Relaxed structures: HfNbCrN3

A uniaxial stress strained HfNbCrN3 along [0001]. Positive strain is tensile. The atoms and the rest of the lattice relaxed, so that the only stress is the imposed one.

HfNbCrN3 (P3m1), -1% uniaxial strain along [0001], spin-polarized, relaxed in PBEsol (Quantum ESPRESSO):
{"group": "P3m1", "cell": {"a": 3.102, "c": 7.246}, "sites": [["Cr", "1a", 0, 0, 0.3397], ["Hf", "1b", "1/3", "2/3", 0.009], ["N", "1a", 0, 0, 0.8323], ["N", "1b", "1/3", "2/3", 0.4778], ["N", "1c", "2/3", "1/3", 0.1844], ["Nb", "1c", "2/3", "1/3", 0.6567]]}

HfNbCrN3 (P3m1), +1% uniaxial strain along [0001], spin-polarized, relaxed in PBEsol (Quantum ESPRESSO):
{"group": "P3m1", "cell": {"a": 3.084, "c": 7.392}, "sites": [["Cr", "1a", 0, 0, 0.3389], ["Hf", "1b", "1/3", "2/3", 0.0083], ["N", "1a", 0, 0, 0.8329], ["N", "1b", "1/3", "2/3", 0.4782], ["N", "1c", "2/3", "1/3", 0.1836], ["Nb", "1c", "2/3", "1/3", 0.6581]]}

HfNbCrN3 (P3m1), +2% uniaxial strain along [0001], spin-polarized, relaxed in PBEsol (Quantum ESPRESSO):
{"group": "P3m1", "cell": {"a": 3.076, "c": 7.465}, "sites": [["Cr", "1a", 0, 0, 0.3386], ["Hf", "1b", "1/3", "2/3", 0.008], ["N", "1a", 0, 0, 0.8333], ["N", "1b", "1/3", "2/3", 0.4783], ["N", "1c", "2/3", "1/3", 0.1832], ["Nb", "1c", "2/3", "1/3", 0.6586]]}

HfNbCrN3 (P3m1), +2% uniaxial strain along [0001], other dimensions held, spin-polarized, relaxed in PBEsol (Quantum ESPRESSO):
{"group": "P3m1", "cell": {"a": 3.093, "c": 7.465}, "sites": [["Cr", "1a", 0, 0, 0.3391], ["Hf", "1b", "1/3", "2/3", 0.0077], ["N", "1a", 0, 0, "5/6"], ["N", "1b", "1/3", "2/3", 0.4785], ["N", "1c", "2/3", "1/3", 0.1823], ["Nb", "1c", "2/3", "1/3", 0.659]]}
